Relaxed structures: NbTi5C6

Films of NbTi5C6 with (010) faces were cut to different thicknesses. Each has the bulk's composition, and bare surfaces. Indices refer to the conventional cell of the ordered crystal (C2/m). On the cubic axes of the simpler crystal in which Ti and Nb aren't told apart, (010) is of the type {110}. The in-plane lattice was held at the bulk's, and all atoms relaxed.

NbTi5C6 (C2/m), relaxed in PBEsol:
{"group": "C2/m", "cell": {"a": 5.292, "b": 9.17, "c": 5.294, "beta": 109.48}, "sites": [["C", "4i", 0.2476, 0, 0.7517], ["C", "8j", 0.2478, 0.1682, 0.2478], ["Nb", "2d", 0, 0.5, 0.5], ["Ti", "2a", 0, 0, 0], ["Ti", "4g", 0, 0.3328, 0], ["Ti", "4h", 0, 0.1666, 0.5]]}

The (010) surface of NbTi5C6 (C2/m), 4.6 Å film, relaxed in r2SCAN:
12
Lattice="5.3358 -0.0002 0 -1.7783 5.028 0 0 0 16.0841" pbc="T T F"
C 3.565 1.268 6.499
C -0.007 3.76 6.499
Ti 0 0 6.629
Ti 1.779 2.514 6.629
Nb 2.668 0 8.042
C 0.874 1.268 8.042
Ti -0.889 2.514 8.042
C 2.684 3.76 8.042
Ti 0 0 9.455
Ti 1.779 2.514 9.455
C 3.565 1.268 9.585
C -0.007 3.76 9.585

The (010) surface of NbTi5C6 (C2/m), 4.6 Å film, relaxed in PBEsol:
12
Lattice="5.2944 0 0 -1.7643 4.9889 0 0 0 16.0841" pbc="T T F"
C 3.54 1.261 6.505
C -0.009 3.728 6.505
Ti 0 0 6.636
Ti 1.765 2.494 6.636
Nb 2.647 0 8.042
C 0.865 1.259 8.042
Ti -0.882 2.494 8.042
C 2.665 3.729 8.042
Ti 0 0 9.449
Ti 1.765 2.494 9.449
C 3.54 1.261 9.579
C -0.009 3.728 9.579

The (010) surface of NbTi5C6 (C2/m), 9.2 Å film, relaxed in r2SCAN:
24
Lattice="5.3358 -0.0002 0 -1.7783 5.028 0 0 0 20.6691" pbc="T T F"
C 3.566 1.269 6.519
C -0.008 3.759 6.519
Ti 0 0 6.646
Ti 1.779 2.514 6.646
Nb 2.668 0 7.941
C 0.873 1.268 7.962
Ti -0.889 2.514 7.969
C 2.684 3.76 7.962
Ti 0 0 9.625
C 3.561 1.263 9.606
Ti 1.779 2.514 9.623
C -0.004 3.765 9.606
Ti 2.668 0 11.046
Ti -0.889 2.514 11.044
C 0.886 1.251 11.063
C 2.672 3.777 11.063
Ti 0 0 12.7
C 3.573 1.246 12.707
Nb 1.779 2.514 12.728
C -0.016 3.782 12.707
Ti 2.668 0 14.023
Ti -0.889 2.514 14.023
C 0.881 1.245 14.15
C 2.677 3.782 14.15

The (010) surface of NbTi5C6 (C2/m), 9.2 Å film, relaxed in PBEsol:
24
Lattice="5.2944 0 0 -1.7643 4.9889 0 0 0 20.6691" pbc="T T F"
C 3.54 1.262 6.536
C -0.01 3.727 6.536
Ti 0 0 6.669
Ti 1.765 2.494 6.668
Nb 2.647 0 7.982
C 0.865 1.259 7.995
Ti -0.882 2.494 8.006
C 2.665 3.729 7.995
Ti 0 0 9.617
C 3.534 1.255 9.599
Ti 1.765 2.494 9.615
C -0.004 3.734 9.599
Ti 2.647 0 11.054
C 0.878 1.24 11.07
Ti -0.882 2.494 11.052
C 2.652 3.749 11.07
Ti 0 0 12.663
C 3.547 1.235 12.674
Nb 1.765 2.494 12.687
C -0.017 3.754 12.674
Ti 2.647 0 14.001
Ti -0.882 2.494 14
C 0.872 1.233 14.133
C 2.658 3.756 14.133

The (010) surface of NbTi5C6 (C2/m), 13.8 Å film, relaxed in r2SCAN:
36
Lattice="5.3358 -0.0002 0 -1.7783 5.028 0 0 0 25.2541" pbc="T T F"
C 3.567 1.266 6.487
C -0.009 3.762 6.487
Ti 0 0 6.626
Ti 1.779 2.514 6.622
Nb 2.668 0 7.942
C 0.874 1.27 7.952
Ti -0.889 2.514 7.971
C 2.683 3.758 7.952
Ti 0 0 9.599
C 3.562 1.265 9.569
Ti 1.779 2.514 9.589
C -0.004 3.763 9.569
Ti 2.668 0 11.078
C 0.883 1.247 11.065
Ti -0.889 2.514 11.077
C 2.674 3.781 11.065
Ti 0 0 12.627
C 3.569 1.248 12.627
Nb 1.779 2.514 12.627
C -0.012 3.78 12.627
Ti 2.668 0 14.176
C 0.883 1.247 14.189
Ti -0.889 2.514 14.177
C 2.674 3.781 14.189
Ti 0 0 15.655
C 3.562 1.265 15.685
Ti 1.779 2.514 15.665
C -0.004 3.763 15.685
Nb 2.668 0 17.312
C 0.874 1.27 17.303
Ti -0.889 2.514 17.283
C 2.683 3.758 17.303
Ti 0 0 18.628
Ti 1.779 2.514 18.632
C 3.567 1.266 18.767
C -0.009 3.762 18.767

The (010) surface of NbTi5C6 (C2/m), 13.8 Å film, relaxed in PBEsol:
36
Lattice="5.2944 0 0 -1.7643 4.9889 0 0 0 25.2541" pbc="T T F"
C 3.541 1.261 6.527
C -0.011 3.728 6.527
Ti 0 0 6.668
Ti 1.765 2.494 6.665
Nb 2.647 0 7.993
C 0.865 1.261 7.998
Ti -0.882 2.494 8.018
C 2.665 3.728 7.998
Ti 0 0 9.614
C 3.535 1.256 9.592
Ti 1.765 2.494 9.607
C -0.005 3.733 9.592
Ti 2.647 0 11.093
C 0.876 1.236 11.079
Ti -0.882 2.494 11.092
C 2.655 3.753 11.079
Ti 0 0 12.627
C 3.545 1.236 12.627
Nb 1.765 2.494 12.627
C -0.014 3.753 12.627
Ti 2.647 0 14.161
C 0.876 1.236 14.175
Ti -0.882 2.494 14.162
C 2.655 3.753 14.175
Ti 0 0 15.64
Ti 1.765 2.494 15.647
C 3.535 1.256 15.662
C -0.005 3.733 15.662
Ti -0.882 2.494 17.236
Nb 2.647 0 17.261
C 0.865 1.261 17.256
C 2.665 3.728 17.256
Ti 0 0 18.586
Ti 1.765 2.494 18.589
C 3.541 1.261 18.727
C -0.011 3.728 18.727
